Relaxed structures: La3IrSn3Ge2

Films of La3IrSn3Ge2 with (10-10) faces were cut to different thicknesses. Each has the bulk's composition, and bare surfaces. Indices refer to the conventional cell of the ordered crystal (P-62m). The in-plane lattice was held at the bulk's, and all atoms relaxed.

La3IrSn3Ge2 (P-62m), relaxed in PBEsol (VASP):
{"group": "P-62m", "cell": {"a": 7.624, "c": 4.336}, "sites": [["Ge", "2d", "1/3", "2/3", 0.5], ["Ir", "1a", 0, 0, 0], ["La", "3f", 0, 0.4053, 0], ["Sn", "3g", 0, 0.7628, 0.5]]}

The (10-10) surface of La3IrSn3Ge2 (P-62m), 6.6 Å film, relaxed in r2SCAN (VASP):
9
Lattice="7.7292 0 0 0 4.3788 0 0 0 18.353" pbc="T T F"
La 5.419 0 6.611
Ge 7.562 2.189 7.016
Sn 2.962 2.189 7.61
La 0.817 0 9.176
Ir 4.001 0 9.176
Sn 5.806 2.189 9.176
Sn 2.962 2.189 10.743
Ge 7.562 2.189 11.337
La 5.419 0 11.742

The (10-10) surface of La3IrSn3Ge2 (P-62m), 6.6 Å film, relaxed in PBEsol (VASP):
9
Lattice="7.6241 0 0 0 4.3366 0 0 0 18.353" pbc="T T F"
La 5.35 0 6.642
Ge 7.493 2.168 7.021
Sn 2.9 2.168 7.606
La 0.79 0 9.176
Ir 3.926 0 9.176
Sn 5.73 2.168 9.176
Sn 2.9 2.168 10.747
Ge 7.493 2.168 11.332
La 5.35 0 11.71

The (10-10) surface of La3IrSn3Ge2 (P-62m), 13.2 Å film, relaxed in r2SCAN (VASP) (doubtful: the cells may differ in a second way, such as a distortion that only some of them made, so their differences needn't come from the stated change):
18
Lattice="7.7292 0 0 0 4.3788 0 0 0 24.9529" pbc="T T F"
La 5.274 0 6.577
Ge 7.352 2.189 6.95
Sn 2.993 2.189 7.58
La 0.78 0 8.916
Sn 5.725 2.189 9.148
Ir 3.988 0 9.336
Sn 2.943 2.189 10.641
Ge 0.127 2.189 11.256
La 5.599 0 11.918
La 1.734 0 13.035
Ge 3.992 2.189 13.697
Sn 6.807 2.189 14.312
Ir 0.124 0 15.617
Sn 1.861 2.189 15.805
La 4.644 0 16.037
Sn 6.858 2.189 17.372
Ge 3.488 2.189 18.003
La 1.409 0 18.376

The (10-10) surface of La3IrSn3Ge2 (P-62m), 13.2 Å film, relaxed in PBEsol (VASP) (doubtful: the cells may differ in a second way, such as a distortion that only some of them made, so their differences needn't come from the stated change):
18
Lattice="7.6241 0 0 0 4.3366 0 0 0 24.9529" pbc="T T F"
La 5.265 0 6.654
Ge 7.376 2.168 7.031
Sn 2.911 2.168 7.567
La 0.753 0 9.065
Sn 5.659 2.168 9.212
Ir 3.891 0 9.264
Sn 2.902 2.168 10.681
Ge 0.09 2.168 11.324
La 5.461 0 11.905
La 1.649 0 13.047
Ge 3.903 2.168 13.629
Sn 6.714 2.168 14.272
Ir 0.079 0 15.689
Sn 1.847 2.168 15.741
La 4.565 0 15.888
Sn 6.723 2.168 17.386
Ge 3.564 2.168 17.922
La 1.453 0 18.299

The (10-10) surface of La3IrSn3Ge2 (P-62m), 19.8 Å film, relaxed in r2SCAN (VASP) (doubtful: the cells may differ in a second way, such as a distortion that only some of them made, so their differences needn't come from the stated change):
27
Lattice="7.7292 0 0 0 4.3788 0 0 0 31.5528" pbc="T T F"
La 5.63 0 6.574
Ge 0.052 2.189 7.055
Sn 3.126 2.189 7.401
Ir 4.144 0 9.021
La 0.976 0 9.152
Sn 5.913 2.189 9.205
Sn 3.093 2.189 10.573
Ge 0.061 2.189 11.433
La 5.413 0 11.826
La 1.432 0 13.197
Ge 3.71 2.189 13.407
Sn 6.517 2.189 14.159
La 4.203 0 15.776
Ir 7.064 0 15.776
Sn 1.35 2.189 15.776
Sn 6.517 2.189 17.394
Ge 3.71 2.189 18.145
La 1.432 0 18.356
La 5.413 0 19.727
Ge 0.061 2.189 20.12
Sn 3.093 2.189 20.98
Sn 5.913 2.189 22.348
La 0.976 0 22.401
Ir 4.144 0 22.532
Sn 3.126 2.189 24.151
Ge 0.052 2.189 24.498
La 5.63 0 24.979

The (10-10) surface of La3IrSn3Ge2 (P-62m), 19.8 Å film, relaxed in PBEsol (VASP) (doubtful: the cells may differ in a second way, such as a distortion that only some of them made, so their differences needn't come from the stated change):
27
Lattice="7.6241 0 0 0 4.3366 0 0 0 31.5528" pbc="T T F"
La 5.462 0 6.663
Ge 7.606 2.168 7.097
Sn 2.998 2.168 7.504
Ir 4.01 0 9.12
La 0.88 0 9.198
Sn 5.782 2.168 9.246
Sn 2.994 2.168 10.66
Ge 0.057 2.168 11.432
La 5.341 0 11.871
La 1.459 0 13.146
Ge 3.671 2.168 13.544
Sn 6.52 2.168 14.199
La 4.308 0 15.776
Ir 7.307 0 15.776
Sn 1.565 2.168 15.776
Sn 6.52 2.168 17.353
Ge 3.671 2.168 18.008
La 1.459 0 18.407
La 5.341 0 19.682
Ge 0.057 2.168 20.121
Sn 2.994 2.168 20.893
Sn 5.782 2.168 22.307
La 0.88 0 22.355
Ir 4.01 0 22.433
Sn 2.998 2.168 24.049
Ge 7.606 2.168 24.456
La 5.462 0 24.889
